Relaxed structures from a DFT study of H on N's site in Si3N4 (P31c)

They can include metastable forms and reference structures, such as a clean host or a free molecule. Learned potentials proposed many of the starting structures, and made any amorphous part.

A periodic cell (HN47Si36, charge +1, atomic moments summing to 0.5 μB), relaxed in r2SCAN:
84
Lattice="3.8763 -6.7139 5.6197 -7.7525 0 5.6197 -3.8763 -6.7139 -5.6197" pbc="T T T"
H -3.934 -6.294 -3.963
N -2.638 -8.903 -2.563
N -6.295 -6.707 -2.609
N -2.618 -4.554 -2.576
N -1.674 -11.133 -1.258
N -5.038 -9.354 -1.29
N -3.872 -6.724 -1.291
N -8.756 -6.406 -1.282
N -1.023 -6.401 -1.282
N -5.565 -4.403 -1.287
N -1.146 -2.622 -1.278
Si -3.573 -8.43 -1.18
Si -5.502 -6.133 -1.178
Si -2.554 -5.599 -1.19
Si -1.355 -9.944 -0.032
Si -6.173 -9.622 0
Si -7.971 -7.28 -0.015
Si -0.213 -7.251 0
Si -5.225 -3.282 -0.002
Si -2.312 -2.936 -0.033
N -2.639 -8.805 0.2
N -6.326 -6.748 0.209
N -2.678 -4.613 0.204
N -1.164 -10.686 1.533
N -5.558 -9.043 1.525
N -8.84 -7.019 1.518
N -1.014 -7.037 1.539
N -5.024 -4.096 1.529
N -1.726 -2.405 1.533
Si -10.272 -7.989 1.64
Si -2.556 -7.836 1.638
Si -5.504 -7.311 1.635
N -3.881 -6.724 1.614
Si -3.563 -5.028 1.639
Si 0.319 -11.511 1.653
Si -1.666 -0.708 1.657
N -3.863 -11.194 2.487
N -7.742 -4.486 2.481
N 0.011 -4.511 2.505
Si -4.081 -12.878 2.795
Si -2.311 -10.51 2.814
Si -5.219 -10.162 2.805
Si -7.978 -6.168 2.806
Si -0.203 -6.197 2.824
Si 1.586 -3.888 2.818
Si -6.168 -3.836 2.804
Si -1.348 -3.503 2.823
Si -9.066 -3.425 2.8
N -6.493 -11.328 3.037
N -2.673 -8.836 3.03
N -6.339 -6.715 3.016
N 1.454 -6.702 3.048
N -2.627 -4.644 3.03
N -6.538 -2.147 3.032
N -5.025 -9.33 4.328
N -5.548 -4.425 4.325
N -1.005 -6.42 4.36
Si -5.503 -6.155 4.442
Si -6.407 -12.298 4.474
Si -3.557 -8.418 4.456
N -3.873 -6.727 4.462
Si 2.275 -6.149 4.48
Si -2.55 -5.618 4.462
Si -7.424 -1.723 4.46
N 0.008 -8.969 5.293
N -7.746 -8.931 5.273
N -3.873 -2.255 5.318
Si -6.169 -9.566 5.596
Si -0.205 -7.288 5.627
Si -5.197 -3.328 5.613
N -6.525 -11.252 5.835
N -2.624 -8.835 5.839
N -6.319 -6.733 5.841
N -2.661 -4.594 5.839
N -6.501 -2.192 5.827
N 1.467 -6.776 5.86
N -5.557 -9.021 7.144
N -1.006 -7.042 7.158
N -5.021 -4.125 7.158
Si -2.544 -7.85 7.266
Si -5.491 -7.291 7.266
N -3.857 -6.726 7.301
Si -3.542 -5.029 7.272
N -3.839 -6.726 10.201

A periodic cell (HN47Si36, charge +2), relaxed in r2SCAN:
84
Lattice="3.8763 -6.7139 5.6197 -7.7525 0 5.6197 -3.8763 -6.7139 -5.6197" pbc="T T T"
H -3.678 -6.647 -3.976
N -2.684 -8.854 -2.599
N -6.37 -6.691 -2.581
N -2.623 -4.597 -2.59
N -1.71 -11.124 -1.288
N -5.055 -9.337 -1.294
N -3.886 -6.718 -1.286
N -8.797 -6.404 -1.283
N -1.029 -6.417 -1.295
N -5.578 -4.402 -1.295
N -1.163 -2.626 -1.288
Si -3.588 -8.424 -1.175
Si -5.509 -6.125 -1.169
Si -2.554 -5.612 -1.177
Si -2.331 -2.928 -0.061
Si -1.371 -9.982 -0.035
Si -6.193 -9.613 -0.006
Si -7.958 -7.264 -0.038
Si -0.225 -7.267 -0.008
Si -5.25 -3.281 -0.006
N -2.647 -8.83 0.2
N -6.324 -6.737 0.201
N -2.685 -4.598 0.199
N -1.182 -10.838 1.514
N -5.585 -9.032 1.521
N -8.76 -7.005 1.517
N -1.036 -7.027 1.516
N -5.043 -4.089 1.524
N -1.701 -2.349 1.511
Si 0.347 -11.553 1.641
Si -10.162 -7.933 1.643
Si -2.566 -7.837 1.628
Si -5.512 -7.302 1.633
N -3.885 -6.721 1.604
Si -3.582 -5.02 1.629
Si -1.994 -0.718 1.649
N -3.893 -11.177 2.478
N -7.747 -4.477 2.481
N -0.015 -4.488 2.478
Si -4.164 -12.837 2.798
Si -2.332 -10.528 2.81
Si -5.25 -10.146 2.8
Si -7.952 -6.153 2.814
Si -0.234 -6.179 2.793
Si 1.555 -3.856 2.792
Si -6.178 -3.819 2.806
Si -1.362 -3.479 2.823
Si -9.073 -3.431 2.79
N -6.516 -11.327 3.026
N -2.667 -8.845 3.016
N -6.328 -6.701 3.019
N 1.413 -6.7 3.031
N -2.657 -4.601 3.015
N -6.559 -2.131 3.035
N -5.041 -9.331 4.327
N -1.057 -6.408 4.316
N -5.577 -4.406 4.335
Si -3.569 -8.412 4.44
N -3.889 -6.717 4.447
Si -5.515 -6.142 4.447
Si -2.587 -5.591 4.44
Si -6.447 -12.304 4.454
Si 2.223 -6.139 4.454
Si -7.452 -1.703 4.458
N -7.765 -8.96 5.3
N -0.016 -8.962 5.289
N -3.887 -2.238 5.292
Si -6.177 -9.576 5.599
Si -0.294 -7.28 5.578
Si -5.219 -3.294 5.603
N -6.533 -11.284 5.835
N -2.639 -8.823 5.828
N -6.336 -6.742 5.833
N 1.369 -6.736 5.833
N -2.684 -4.584 5.83
N -6.515 -2.119 5.84
N -5.573 -9.03 7.144
N -1.037 -7.032 7.145
N -5.042 -4.089 7.148
Si -2.58 -7.845 7.261
Si -5.518 -7.294 7.26
N -3.888 -6.716 7.294
Si -3.572 -5.017 7.257
N -3.895 -6.711 10.193

A periodic cell (HN47Si36, charge -1, atomic moments summing to 0.5 μB), relaxed in r2SCAN:
84
Lattice="3.8763 -6.7139 5.6197 -7.7525 0 5.6197 -3.8763 -6.7139 -5.6197" pbc="T T T"
H -2.953 -6.569 -3.604
N -2.609 -8.899 -2.569
N -6.367 -6.709 -2.595
N -2.709 -4.531 -2.581
N -1.691 -11.12 -1.271
N -5.022 -9.357 -1.291
N -3.881 -6.71 -1.3
N -8.78 -6.411 -1.261
N -1.031 -6.392 -1.306
N -5.602 -4.386 -1.295
N -1.169 -2.631 -1.269
Si -3.57 -8.412 -1.218
Si -5.512 -6.125 -1.227
Si -2.573 -5.571 -1.218
Si -1.381 -9.939 -0.022
Si -6.161 -9.628 -0.015
Si -7.91 -7.305 -0.041
Si -0.233 -7.252 -0.019
Si -5.25 -3.275 -0.01
Si -2.329 -2.888 0.011
N -2.658 -8.778 0.184
N -6.28 -6.751 0.175
N -2.693 -4.591 0.201
N -1.203 -10.614 1.543
N -5.587 -9.037 1.534
N -8.574 -7.185 1.534
N -1.032 -7.028 1.526
N -5.056 -4.091 1.528
N -1.756 -2.318 1.534
Si -2.573 -7.829 1.629
Si -5.506 -7.298 1.622
N -3.884 -6.707 1.615
Si -3.578 -5.009 1.628
Si -1.506 -0.465 1.62
Si 0.124 -11.771 1.674
Si -10.178 -7.885 1.681
N -3.907 -11.189 2.499
N -7.784 -4.483 2.482
N -0.012 -4.486 2.486
Si -4.107 -12.887 2.805
Si -2.35 -10.494 2.801
Si -5.257 -10.162 2.822
Si -7.944 -6.186 2.785
Si -0.232 -6.169 2.808
Si 1.571 -3.861 2.807
Si -6.209 -3.828 2.803
Si -9.152 -3.446 2.807
Si -1.372 -3.435 2.778
N -6.526 -11.334 3.046
N -2.737 -8.82 3.029
N -6.298 -6.674 3.019
N 1.421 -6.68 3.023
N -2.642 -4.616 3.02
N -6.568 -2.141 3.036
N -1.039 -6.423 4.337
N -5.581 -4.401 4.334
N -5.068 -9.353 4.362
Si -2.562 -5.603 4.446
Si -6.445 -12.318 4.491
Si -3.605 -8.415 4.466
N -3.889 -6.711 4.472
Si -5.51 -6.126 4.452
Si 2.23 -6.137 4.473
Si -7.45 -1.722 4.485
N -3.846 -2.277 5.234
N -0.029 -8.957 5.297
N -7.766 -8.932 5.264
Si -6.228 -9.631 5.638
Si -0.231 -7.273 5.63
Si -5.204 -3.282 5.602
N -2.66 -8.835 5.841
N -6.342 -6.72 5.834
N 1.384 -6.726 5.822
N -2.657 -4.6 5.843
N -6.468 -2.118 5.836
N -6.618 -11.313 5.865
N -5.591 -9.023 7.149
N -5.027 -4.105 7.141
N -1.059 -7.022 7.153
Si -2.577 -7.847 7.27
Si -5.525 -7.295 7.258
N -3.892 -6.724 7.286
Si -3.561 -5.027 7.267
N -3.887 -6.733 10.156

A periodic cell (HN47Si36, charge -2), relaxed in r2SCAN:
84
Lattice="3.8763 -6.7139 5.6197 -7.7525 0 5.6197 -3.8763 -6.7139 -5.6197" pbc="T T T"
Si -2.771 -7.651 -4.001
H -4.706 -6.015 -3.712
N -2.629 -8.845 -2.618
N -6.396 -6.867 -2.553
N -2.626 -4.545 -2.575
N -1.691 -11.115 -1.276
N -5.019 -9.395 -1.3
N -3.878 -6.742 -1.314
N -8.772 -6.438 -1.277
N -1.005 -6.397 -1.297
N -5.586 -4.445 -1.312
N -1.164 -2.632 -1.271
Si -3.554 -8.444 -1.241
Si -5.524 -6.191 -1.237
Si -2.559 -5.619 -1.237
Si -1.319 -9.954 -0.018
Si -6.165 -9.639 -0.023
Si -7.95 -7.302 0.009
Si -0.207 -7.257 -0.029
Si -5.248 -3.321 -0.031
Si -2.356 -2.96 -0.032
N -2.623 -8.804 0.168
N -6.288 -6.771 0.195
N -2.707 -4.653 0.172
N -1.064 -10.621 1.527
N -5.547 -9.066 1.515
N -8.672 -7.115 1.539
N -1.005 -7.042 1.52
N -5.033 -4.107 1.526
N -1.922 -2.485 1.545
Si 0.399 -11.861 1.633
Si -2.546 -7.856 1.611
Si -5.496 -7.325 1.624
N -3.87 -6.745 1.609
Si -3.565 -5.045 1.62
Si -1.51 -0.749 1.673
N -3.838 -11.241 2.469
N -7.742 -4.488 2.492
N 0.013 -4.5 2.486
Si -4.076 -12.947 2.801
Si -2.256 -10.539 2.753
Si -5.19 -10.201 2.788
Si -7.95 -6.201 2.77
Si -0.202 -6.185 2.806
Si -6.179 -3.834 2.812
Si 1.584 -3.797 2.795
Si -1.38 -3.509 2.787
Si -9.095 -3.442 2.804
N -6.479 -11.35 3.011
N -2.684 -8.861 3.003
N -6.287 -6.692 3.018
N 1.442 -6.706 3.029
N -2.624 -4.697 3.02
N -6.565 -2.147 3.02
N -5.025 -9.357 4.314
N -1.004 -6.442 4.342
N -5.553 -4.401 4.345
Si -3.564 -8.446 4.432
Si -5.488 -6.133 4.446
Si -6.408 -12.319 4.464
N -3.868 -6.746 4.465
Si 2.241 -6.142 4.486
Si -2.539 -5.644 4.455
Si -7.445 -1.715 4.479
N -0.037 -9.001 5.237
N -7.723 -8.923 5.23
N -3.851 -2.275 5.277
Si -6.177 -9.604 5.597
Si -0.19 -7.318 5.618
Si -5.229 -3.253 5.632
N -6.507 -11.27 5.801
N -2.649 -8.868 5.825
N 1.442 -6.819 5.836
N -6.315 -6.725 5.834
N -2.646 -4.616 5.829
N -6.49 -2.103 5.823
N -5.548 -9.026 7.131
N -1.035 -7.063 7.132
N -5.018 -4.112 7.145
Si -2.562 -7.865 7.248
Si -5.499 -7.299 7.26
N -3.868 -6.729 7.272
Si -3.551 -5.029 7.256
N -3.871 -6.712 10.142

A periodic cell (HN47Si36, charge -2), relaxed in r2SCAN:
84
Lattice="3.8763 -6.7139 5.6197 -7.7525 0 5.6197 -3.8763 -6.7139 -5.6197" pbc="T T T"
Si -5.232 -7.213 -3.953
N -2.62 -8.882 -2.564
N -6.336 -6.741 -2.579
N -2.69 -4.601 -2.625
N -5.033 -9.367 -1.282
N -3.888 -6.718 -1.27
N -1.03 -6.359 -1.269
N -5.601 -4.395 -1.278
N -1.196 -2.644 -1.286
N -1.685 -11.108 -1.247
Si -3.576 -8.42 -1.214
N -8.772 -6.413 -1.231
Si -5.524 -6.139 -1.203
Si -2.586 -5.578 -1.22
Si -1.361 -9.907 -0.012
Si -6.173 -9.624 -0.008
Si -7.958 -7.31 0.038
Si -0.234 -7.212 0.004
Si -5.248 -3.277 -0.003
Si -2.34 -2.899 0.02
N -2.662 -8.769 0.193
N -6.307 -6.755 0.209
N -2.72 -4.601 0.192
H -10.612 -6.38 1.245
N -5.575 -9.047 1.536
N -5.053 -4.092 1.537
Si 0.119 -11.777 1.607
N -1.164 -10.529 1.564
Si -10.481 -7.858 1.616
Si -2.571 -7.829 1.639
Si -5.514 -7.306 1.642
N -8.656 -7.223 1.599
N -1.029 -7.015 1.553
N -3.89 -6.713 1.633
Si -3.579 -5.015 1.636
N -1.816 -2.371 1.552
N -3.882 -11.202 2.517
N -7.782 -4.502 2.481
N 0.001 -4.485 2.511
Si -4.072 -12.912 2.834
Si -2.323 -10.492 2.807
Si -5.237 -10.173 2.821
Si -7.979 -6.218 2.795
Si -0.216 -6.165 2.839
Si -6.214 -3.843 2.808
Si 1.582 -3.834 2.827
Si -9.161 -3.471 2.787
Si -1.381 -3.452 2.784
N -6.503 -11.346 3.035
N -2.726 -8.819 3.04
N -6.31 -6.686 3.037
N 1.435 -6.68 3.049
N -2.631 -4.65 3.029
N -6.575 -2.154 3.029
N -5.064 -9.321 4.342
N -5.565 -4.41 4.333
N -1.013 -6.416 4.375
Si -6.433 -12.306 4.506
Si -3.595 -8.413 4.468
N -3.882 -6.714 4.486
Si -5.506 -6.13 4.458
Si 2.248 -6.129 4.507
Si -2.549 -5.614 4.464
Si -7.467 -1.74 4.472
N -7.772 -8.872 5.248
N -0.034 -8.959 5.289
N -3.861 -2.276 5.269
Si -6.235 -9.572 5.608
Si -5.217 -3.29 5.619
Si -0.187 -7.279 5.662
N -6.635 -11.213 5.795
N -2.66 -8.838 5.847
N -2.659 -4.599 5.847
N -6.509 -2.188 5.811
N 1.441 -6.766 5.856
N -6.332 -6.706 5.855
N -5.594 -9.016 7.145
N -1.037 -7.039 7.176
N -5.027 -4.116 7.156
Si -2.566 -7.85 7.276
Si -5.516 -7.29 7.28
N -3.88 -6.725 7.294
Si -3.557 -5.027 7.275
N -3.874 -6.736 10.161

A periodic cell (HN47Si36, charge -3, atomic moments summing to 0.4 μB), relaxed in r2SCAN:
84
Lattice="3.8763 -6.7139 5.6197 -7.7525 0 5.6197 -3.8763 -6.7139 -5.6197" pbc="T T T"
Si -3.554 -5.266 -3.982
Si -2.805 -7.584 -3.938
H -4.546 -5.95 -3.062
N -2.614 -8.841 -2.575
N -2.623 -4.56 -2.58
N -6.398 -6.868 -2.55
N -1.667 -11.11 -1.263
N -5.008 -9.383 -1.272
N -8.768 -6.425 -1.262
N -0.985 -6.389 -1.274
N -5.582 -4.432 -1.283
N -1.156 -2.623 -1.262
Si -3.532 -8.443 -1.19
Si -5.481 -6.187 -1.249
Si -2.551 -5.615 -1.226
N -3.847 -6.759 -1.122
Si -1.308 -9.973 0.013
Si -6.166 -9.618 -0.007
Si -7.942 -7.275 0.03
Si -0.198 -7.253 -0.005
Si -5.235 -3.312 -0.01
Si -2.334 -2.938 -0.003
N -2.606 -8.824 0.217
N -6.276 -6.757 0.196
N -2.686 -4.631 0.19
N -1.092 -10.697 1.53
N -5.542 -9.049 1.533
N -0.997 -7.029 1.543
N -5.02 -4.101 1.546
Si -2.537 -7.849 1.639
Si -5.49 -7.302 1.633
N -8.653 -7.102 1.56
Si -3.545 -5.034 1.633
N -1.874 -2.441 1.555
N -3.857 -6.735 1.666
Si -1.434 -0.662 1.685
N -3.839 -11.229 2.5
N -7.733 -4.473 2.51
N 0.023 -4.482 2.51
Si -4.072 -12.94 2.823
Si -2.246 -10.546 2.774
Si -5.187 -10.184 2.808
Si -7.944 -6.186 2.787
Si -0.191 -6.167 2.827
Si -6.17 -3.824 2.83
Si 1.595 -3.784 2.826
Si -9.109 -3.45 2.817
Si -1.364 -3.473 2.801
N -6.476 -11.331 3.023
N -2.664 -8.857 3.03
N -6.274 -6.668 3.035
N -2.613 -4.664 3.035
N -6.541 -2.138 3.036
N 1.448 -6.694 3.05
N -5.02 -9.329 4.329
N -1.003 -6.428 4.357
N -5.556 -4.376 4.377
Si -6.407 -12.304 4.484
Si -3.555 -8.428 4.45
N -3.859 -6.724 4.484
Si -5.482 -6.113 4.469
Si 2.271 -6.131 4.513
Si -2.532 -5.619 4.467
Si -7.438 -1.698 4.484
N -0.024 -8.986 5.265
N -7.718 -8.925 5.278
N -3.853 -2.255 5.298
Si -6.166 -9.612 5.624
Si -0.183 -7.301 5.636
Si -5.244 -3.212 5.665
N -6.491 -11.265 5.821
N -2.639 -8.857 5.843
N -2.644 -4.596 5.845
N 1.441 -6.786 5.852
N -6.308 -6.713 5.854
N -6.509 -2.059 5.859
N -1.035 -7.042 7.144
N -5.536 -9.016 7.151
N -5.015 -4.091 7.164
Si -2.556 -7.852 7.265
Si -5.492 -7.29 7.281
N -3.863 -6.715 7.266
Si -3.548 -5.014 7.271
N -3.854 -6.711 10.057

A periodic cell (HN47Si36, charge -4), relaxed in r2SCAN:
84
Lattice="3.8763 -6.7139 5.6197 -7.7525 0 5.6197 -3.8763 -6.7139 -5.6197" pbc="T T T"
Si -5.207 -7.204 -4.003
H -2.747 -6.469 -3.137
N -2.652 -8.84 -2.653
N -6.339 -6.702 -2.615
N -2.768 -4.397 -2.523
N -1.71 -11.088 -1.289
N -5.013 -9.359 -1.305
Si -3.555 -8.393 -1.282
N -1.016 -6.345 -1.295
Si -2.587 -5.566 -1.268
N -5.606 -4.372 -1.294
N -1.191 -2.649 -1.285
N -3.901 -6.694 -1.231
N -8.742 -6.451 -1.18
Si -5.518 -6.121 -1.235
Si -1.369 -9.91 -0.045
Si -6.138 -9.641 -0.019
Si -7.877 -7.354 0.019
Si -0.228 -7.216 -0.025
Si -5.242 -3.257 -0.023
Si -2.337 -2.906 0.005
N -2.649 -8.745 0.148
N -6.261 -6.756 0.181
N -2.704 -4.605 0.183
N -1.203 -10.511 1.542
N -5.524 -9.029 1.504
Si -10.446 -7.596 1.483
N -1.022 -7.011 1.526
N -5.054 -4.092 1.509
N -1.828 -2.367 1.537
Si -2.563 -7.824 1.607
N -8.549 -7.255 1.571
Si -5.484 -7.306 1.615
N -3.87 -6.701 1.63
Si -3.566 -5.007 1.617
Si 0.129 -11.717 1.711
N -3.9 -11.184 2.528
N -7.809 -4.501 2.462
N -0.001 -4.482 2.474
Si -2.35 -10.479 2.79
Si -5.302 -10.192 2.821
Si -7.959 -6.229 2.768
Si -0.211 -6.154 2.811
Si -6.228 -3.845 2.776
Si 1.574 -3.774 2.77
Si -9.169 -3.424 2.785
Si -1.364 -3.437 2.763
Si -4.121 -12.877 2.87
N -6.543 -11.266 3.004
N -2.715 -8.798 3.021
N -6.281 -6.665 3.008
N 1.424 -6.683 3.009
N -2.619 -4.641 3.009
N -6.593 -2.163 2.984
N -5.06 -9.304 4.332
N -5.552 -4.402 4.291
Si -3.596 -8.404 4.445
N -1.002 -6.41 4.355
Si -5.491 -6.114 4.434
Si 2.267 -6.113 4.441
Si -2.541 -5.604 4.446
Si -7.477 -1.76 4.449
N -3.873 -6.705 4.454
Si -6.419 -12.764 5.237
N -7.762 -8.883 5.235
N -3.827 -2.31 5.238
N -0.025 -8.938 5.29
Si -6.222 -9.595 5.588
Si -5.224 -3.282 5.597
Si -0.167 -7.251 5.663
N -2.648 -8.816 5.823
N -6.332 -6.694 5.819
N 1.459 -6.721 5.824
N -2.639 -4.605 5.819
N -6.515 -2.208 5.775
N -6.612 -11.208 5.914
N -5.574 -8.99 7.118
N -5.047 -4.126 7.109
Si -5.5 -7.266 7.243
N -1.033 -7.023 7.175
N -3.878 -6.703 7.232
Si -2.574 -7.822 7.26
Si -3.533 -4.989 7.299
N -3.917 -6.78 10.033

A periodic cell (HN95Si72, charge +2), relaxed in r2SCAN:
168
Lattice="0 13.4278 0 11.6288 6.7139 0 -3.8763 6.7139 -11.2395" pbc="T T T"
Si 1.576 17.25 -11.238
Si 7.53 19.598 -11.238
Si 2.519 23.578 -11.238
N -2.654 8.861 -11.014
N 1.252 11.321 -11.019
N -2.451 13.397 -11.019
N 5.282 13.412 -11.014
N 1.199 15.566 -11.019
N -2.631 18.014 -11.013
N 5.115 18.027 -11.019
N 1.426 20.126 -11.02
N 5.087 22.27 -11.02
N 2.722 9.338 -9.704
N -1.692 11.114 -9.7
N 2.85 13.119 -9.7
N 6.574 16.04 -9.71
N -1.158 16.051 -9.7
N 2.181 17.83 -9.705
N 6.726 19.83 -9.705
N -1.023 19.857 -9.71
N 6.076 24.523 -9.711
Si 1.31 12.302 -9.59
Si 5.899 12.76 -9.584
Si -1.63 12.856 -9.59
N 0 13.428 -9.586
H 7.784 13.415 -9.584
Si 0.319 15.126 -9.59
Si 8.103 15.355 -9.585
Si -2.398 18.893 -9.586
Si 5.191 19.023 -9.596
Si 2.25 19.562 -9.596
N 3.876 20.141 -9.595
Si 4.187 21.839 -9.595
N 0.01 8.953 -8.746
N 3.872 15.674 -8.747
N 7.749 22.372 -8.746
Si -0.198 7.278 -8.408
Si 1.586 9.608 -8.422
Si -1.308 10.008 -8.422
Si 3.615 14.005 -8.422
Si -2.307 16.277 -8.423
Si 5.424 16.331 -8.407
Si 2.515 16.712 -8.423
Si 7.528 20.679 -8.423
Si 6.403 23.386 -8.406
N -2.617 8.83 -8.198
N 1.2 11.291 -8.205
N -2.451 13.457 -8.206
N 5.291 13.46 -8.199
N 1.251 15.535 -8.206
N -2.676 17.998 -8.201
N 5.086 18.011 -8.208
N 1.427 20.16 -8.208
N 5.117 22.253 -8.208
N -1.027 7.017 -6.898
N 2.188 9.029 -6.892
N -1.157 10.807 -6.888
N 6.588 10.811 -6.899
N 7.752 13.429 -6.885
N 2.849 13.737 -6.888
N -1.692 15.742 -6.889
N 6.067 15.744 -6.899
N 2.716 17.522 -6.893
N 6.726 20.447 -6.893
Si 2.25 7.295 -6.779
Si 0.317 11.729 -6.772
Si 8.055 11.722 -6.772
N 0 13.429 -6.768
Si -1.63 14.004 -6.773
Si 6.124 14.019 -6.77
Si 9.079 14.543 -6.77
Si 1.313 14.553 -6.772
Si 4.186 18.443 -6.779
N 3.876 20.142 -6.784
Si 5.192 21.259 -6.778
N 3.876 11.192 -5.934
N -0.002 17.904 -5.934
N 7.753 17.903 -5.935
Si -0.215 6.161 -5.612
Si 2.526 10.155 -5.613
Si 5.442 10.534 -5.611
Si 3.655 12.874 -5.613
Si -1.349 16.871 -5.614
Si 6.401 16.876 -5.611
Si 1.571 17.253 -5.614
Si 9.321 17.253 -5.613
Si 7.531 19.59 -5.614
N 1.424 6.693 -5.399
N 5.084 8.849 -5.399
N 1.248 11.316 -5.39
N 8.998 11.323 -5.403
N 5.306 13.401 -5.403
N 1.205 15.565 -5.391
N 8.953 15.56 -5.403
N 5.121 18.028 -5.399
N 9.176 20.118 -5.391
N -1.163 2.621 -4.083
N -1.028 6.41 -4.087
N 2.718 9.338 -4.082
N 6.065 11.113 -4.087
N 2.851 13.125 -4.083
N 6.591 16.047 -4.086
N 2.183 17.827 -4.083
N 9.94 17.825 -4.083
N 6.727 19.833 -4.084
Si 2.248 6.134 -3.975
N 3.876 6.714 -3.972
Si 4.187 8.415 -3.975
Si 1.321 12.309 -3.967
Si 9.072 12.309 -3.972
Si 6.123 12.844 -3.971
N 7.752 13.428 -3.999
Si 0.309 15.132 -3.968
Si 8.062 15.131 -3.971
Si 5.193 19.022 -3.975
Si 9.998 19.558 -3.968
N -0.001 13.428 -3.932
N 7.749 8.95 -3.118
N 0.003 8.951 -3.118
N 3.875 15.67 -3.119
Si -0.217 7.262 -2.809
Si 7.53 7.264 -2.812
Si 1.573 9.604 -2.81
Si 9.316 9.605 -2.816
Si 6.396 9.985 -2.809
Si 3.659 13.986 -2.816
Si 5.448 16.324 -2.809
Si 2.525 16.703 -2.811
Si 10.282 16.694 -2.816
N 1.422 6.73 -2.589
N 5.116 8.832 -2.59
N 1.214 11.298 -2.576
N 8.959 11.291 -2.589
N 5.299 13.452 -2.59
N 1.238 15.546 -2.576
N 9 15.541 -2.589
N 5.09 18.01 -2.59
N 9.176 20.155 -2.576
N 2.725 4.099 -1.279
N 6.717 7.025 -1.28
N 2.185 9.021 -1.277
N 9.935 9.023 -1.277
N 6.589 10.808 -1.277
N 2.846 13.74 -1.277
N 10.603 13.73 -1.277
N 6.065 15.745 -1.277
N 10.475 17.522 -1.278
Si 4.199 5.019 -1.17
N 3.876 6.715 -1.16
Si 2.245 7.284 -1.169
Si 9.995 7.297 -1.164
Si 5.183 7.843 -1.17
Si 0.312 11.722 -1.163
Si 8.057 11.727 -1.17
N 7.752 13.427 -1.169
Si 6.127 14.013 -1.17
Si 9.072 14.541 -1.17
Si 1.321 14.551 -1.164
N -0.001 13.429 -1.041
N -0.001 4.473 -0.304
N 3.874 11.193 -0.304
N 7.754 17.904 -0.305
Si 1.587 3.86 -0.013
Si 7.491 6.158 -0.014
Si 2.546 10.127 -0.01
Si 10.261 10.171 -0.033
Si 3.677 12.884 -0.03
Si 9.317 17.227 -0.035
